Relaxed structures: SiSSe

Biaxial strain was applied to SiSSe in the (010) plane. Positive strain is tensile. Indices refer to the conventional cell of the ordered crystal (Ima2). The atoms and the rest of the lattice relaxed, so that the only stress is the imposed one.

SiSSe (Ima2), relaxed in PBEsol+D3 (GPAW) (doubtful: it relaxed to a cell whose proportions differ from the given one's by over 8%):
{"group": "Ima2", "cell": {"a": 5.643, "b": 9.257, "c": 5.634}, "sites": [["S", "4b", 0.25, 0.6173, 0.2842], ["Se", "4b", 0.25, 0.1323, 0.2299], ["Si", "4a", 0, 0, 0.9977]]}

SiSSe (Ima2), relaxed in SCAN+rVV10 (VASP) (doubtful: it relaxed to a cell whose proportions differ from the given one's by over 8%):
{"group": "Ima2", "cell": {"a": 5.672, "b": 9.682, "c": 5.764}, "sites": [["S", "4b", 0.25, 0.1116, 0.206], ["Se", "4b", 0.25, 0.628, 0.2808], ["Si", "4a", 0, 0, 0.0015]]}

SiSSe (Ima2), -1% biaxial strain in the (010) plane, relaxed in HSE06+D3 (VASP):
{"group": "Ima2", "cell": {"a": 5.624, "b": 10.539, "c": 5.671}, "sites": [["S", "4b", 0.25, 0.1046, 0.2043], ["Se", "4b", 0.25, 0.6215, 0.2836], ["Si", "4a", 0, 0, 0.0003]]}

SiSSe (Ima2), -1% biaxial strain in the (010) plane, relaxed in rVV10 (our DFT code) (doubtful: it relaxed to a cell whose proportions differ from the given one's by over 8%):
{"group": "Ima2", "cell": {"a": 5.69, "b": 9.839, "c": 5.636}, "sites": [["S", "4b", 0.25, 0.6127, 0.2867], ["Se", "4b", 0.25, 0.1297, 0.227], ["Si", "4a", 0, 0, 0.9982]]}

SiSSe (Ima2), -1% biaxial strain in the (010) plane, relaxed in r2SCAN+D3(BJ) (our DFT code):
{"group": "Ima2", "cell": {"a": 5.605, "b": 9.94, "c": 5.643}, "sites": [["S", "4b", 0.25, 0.1109, 0.2093], ["Se", "4b", 0.25, 0.6269, 0.2778], ["Si", "4a", 0, 0, 0.0011]]}

SiSSe (Ima2), -1% biaxial strain in the (010) plane, relaxed in r2SCAN+rVV10 (our DFT code):
{"group": "Ima2", "cell": {"a": 5.613, "b": 9.851, "c": 5.69}, "sites": [["S", "4b", 0.25, 0.1116, 0.2085], ["Se", "4b", 0.25, 0.6276, 0.2785], ["Si", "4a", 0, 0, 0.0012]]}

SiSSe (Ima2), -1% biaxial strain in the (010) plane, relaxed in SCAN+rVV10 (VASP) (doubtful: it relaxed to a cell whose proportions differ from the given one's by over 8%):
{"group": "Ima2", "cell": {"a": 5.616, "b": 9.805, "c": 5.705}, "sites": [["S", "4b", 0.25, 0.1114, 0.2078], ["Se", "4b", 0.25, 0.6279, 0.279], ["Si", "4a", 0, 0, 0.0014]]}

SiSSe (Ima2), +1% biaxial strain in the (010) plane, relaxed in HSE06+D3 (VASP):
{"group": "Ima2", "cell": {"a": 5.737, "b": 10.365, "c": 5.785}, "sites": [["S", "4b", 0.25, 0.1045, 0.2], ["Se", "4b", 0.25, 0.6216, 0.2878], ["Si", "4a", 0, 0, 0.0004]]}

SiSSe (Ima2), +1% biaxial strain in the (010) plane, relaxed in rVV10 (our DFT code) (doubtful: it relaxed to a cell whose proportions differ from the given one's by over 8%):
{"group": "Ima2", "cell": {"a": 5.805, "b": 9.605, "c": 5.75}, "sites": [["S", "4b", 0.25, 0.6129, 0.2901], ["Se", "4b", 0.25, 0.1298, 0.2237], ["Si", "4a", 0, 0, 0.998]]}

SiSSe (Ima2), +1% biaxial strain in the (010) plane, relaxed in r2SCAN+D3(BJ) (our DFT code):
{"group": "Ima2", "cell": {"a": 5.718, "b": 9.712, "c": 5.757}, "sites": [["S", "4b", 0.25, 0.1112, 0.2054], ["Se", "4b", 0.25, 0.6273, 0.2815], ["Si", "4a", 0, 0, 0.0013]]}

SiSSe (Ima2), +1% biaxial strain in the (010) plane, relaxed in r2SCAN+rVV10 (our DFT code) (doubtful: it relaxed to a cell whose proportions differ from the given one's by over 8%):
{"group": "Ima2", "cell": {"a": 5.726, "b": 9.614, "c": 5.805}, "sites": [["S", "4b", 0.25, 0.1121, 0.2046], ["Se", "4b", 0.25, 0.6281, 0.2822], ["Si", "4a", 0, 0, 0.0014]]}

SiSSe (Ima2), +1% biaxial strain in the (010) plane, relaxed in SCAN+rVV10 (VASP) (doubtful: it relaxed to a cell whose proportions differ from the given one's by over 8%):
{"group": "Ima2", "cell": {"a": 5.729, "b": 9.587, "c": 5.82}, "sites": [["S", "4b", 0.25, 0.1119, 0.2037], ["Se", "4b", 0.25, 0.6281, 0.283], ["Si", "4a", 0, 0, 0.0016]]}

SiSSe (Ima2), +2% biaxial strain in the (010) plane, relaxed in HSE06+D3 (VASP):
{"group": "Ima2", "cell": {"a": 5.794, "b": 10.272, "c": 5.843}, "sites": [["S", "4b", 0.25, 0.1046, 0.1979], ["Se", "4b", 0.25, 0.6217, 0.2898], ["Si", "4a", 0, 0, 0.0005]]}

SiSSe (Ima2), +2% biaxial strain in the (010) plane, relaxed in rVV10 (our DFT code) (doubtful: it relaxed to a cell whose proportions differ from the given one's by over 8%):
{"group": "Ima2", "cell": {"a": 5.862, "b": 9.489, "c": 5.807}, "sites": [["S", "4b", 0.25, 0.613, 0.2918], ["Se", "4b", 0.25, 0.1299, 0.2221], ["Si", "4a", 0, 0, 0.9979]]}

SiSSe (Ima2), +2% biaxial strain in the (010) plane, relaxed in r2SCAN+D3(BJ) (our DFT code):
{"group": "Ima2", "cell": {"a": 5.775, "b": 9.596, "c": 5.814}, "sites": [["S", "4b", 0.25, 0.1114, 0.2036], ["Se", "4b", 0.25, 0.6276, 0.2832], ["Si", "4a", 0, 0, 0.0014]]}

SiSSe (Ima2), +2% biaxial strain in the (010) plane, relaxed in PBEsol+D3 (GPAW) (doubtful: it relaxed to a cell whose proportions differ from the given one's by over 8%):
{"group": "Ima2", "cell": {"a": 5.756, "b": 9.018, "c": 5.748}, "sites": [["S", "4b", 0.25, 0.6176, 0.2877], ["Se", "4b", 0.25, 0.1325, 0.2265], ["Si", "4a", 0, 0, 0.9976]]}

SiSSe (Ima2), +2% biaxial strain in the (010) plane, relaxed in r2SCAN+rVV10 (our DFT code) (doubtful: it relaxed to a cell whose proportions differ from the given one's by over 8%):
{"group": "Ima2", "cell": {"a": 5.783, "b": 9.494, "c": 5.863}, "sites": [["S", "4b", 0.25, 0.1123, 0.2028], ["Se", "4b", 0.25, 0.6284, 0.284], ["Si", "4a", 0, 0, 0.0014]]}

SiSSe (Ima2), +2% biaxial strain in the (010) plane, relaxed in SCAN+rVV10 (VASP) (doubtful: it relaxed to a cell whose proportions differ from the given one's by over 8%):
{"group": "Ima2", "cell": {"a": 5.786, "b": 9.48, "c": 5.878}, "sites": [["S", "4b", 0.25, 0.112, 0.2016], ["Se", "4b", 0.25, 0.6284, 0.285], ["Si", "4a", 0, 0, 0.0016]]}

SiSSe (Ima2), +2% biaxial strain in the (010) plane, relaxed in LDA (CP2K) (doubtful: it relaxed to a cell whose proportions differ from the given one's by over 8%):
{"group": "Ima2", "cell": {"a": 5.757, "b": 8.966, "c": 5.827}, "sites": [["S", "4b", 0.25, 0.1162, 0.2071], ["Se", "4b", 0.25, 0.6326, 0.279], ["Si", "4a", 0, 0, 0.0022]]}

SiSSe (Ima2), +2% biaxial strain in the (010) plane, other dimensions held, relaxed in HSE06+D3 (VASP):
{"group": "Ima2", "cell": {"a": 5.794, "b": 10.438, "c": 5.843}, "sites": [["S", "4b", 0.25, 0.1032, 0.1972], ["Se", "4b", 0.25, 0.6204, 0.2907], ["Si", "4a", 0, 0, 0.0003]]}

SiSSe (Ima2), +2% biaxial strain in the (010) plane, other dimensions held, relaxed in rVV10 (our DFT code) (doubtful: it relaxed to a cell whose proportions differ from the given one's by over 8%):
{"group": "Ima2", "cell": {"a": 5.862, "b": 9.721, "c": 5.807}, "sites": [["S", "4b", 0.25, 0.6111, 0.2935], ["Se", "4b", 0.25, 0.1287, 0.22], ["Si", "4a", 0, 0, 0.9983]]}

SiSSe (Ima2), +2% biaxial strain in the (010) plane, other dimensions held, relaxed in r2SCAN+D3(BJ) (our DFT code):
{"group": "Ima2", "cell": {"a": 5.775, "b": 9.828, "c": 5.814}, "sites": [["S", "4b", 0.25, 0.1095, 0.2022], ["Se", "4b", 0.25, 0.6261, 0.285], ["Si", "4a", 0, 0, 0.001]]}

SiSSe (Ima2), +2% biaxial strain in the (010) plane, other dimensions held, relaxed in r2SCAN+rVV10 (our DFT code):
{"group": "Ima2", "cell": {"a": 5.783, "b": 9.732, "c": 5.863}, "sites": [["S", "4b", 0.25, 0.1103, 0.2014], ["Se", "4b", 0.25, 0.6268, 0.2858], ["Si", "4a", 0, 0, 0.0011]]}

SiSSe (Ima2), +2% biaxial strain in the (010) plane, other dimensions held, relaxed in SCAN+rVV10 (VASP) (doubtful: it relaxed to a cell whose proportions differ from the given one's by over 8%):
{"group": "Ima2", "cell": {"a": 5.786, "b": 9.694, "c": 5.878}, "sites": [["S", "4b", 0.25, 0.1101, 0.2005], ["Se", "4b", 0.25, 0.627, 0.2865], ["Si", "4a", 0, 0, 0.0012]]}
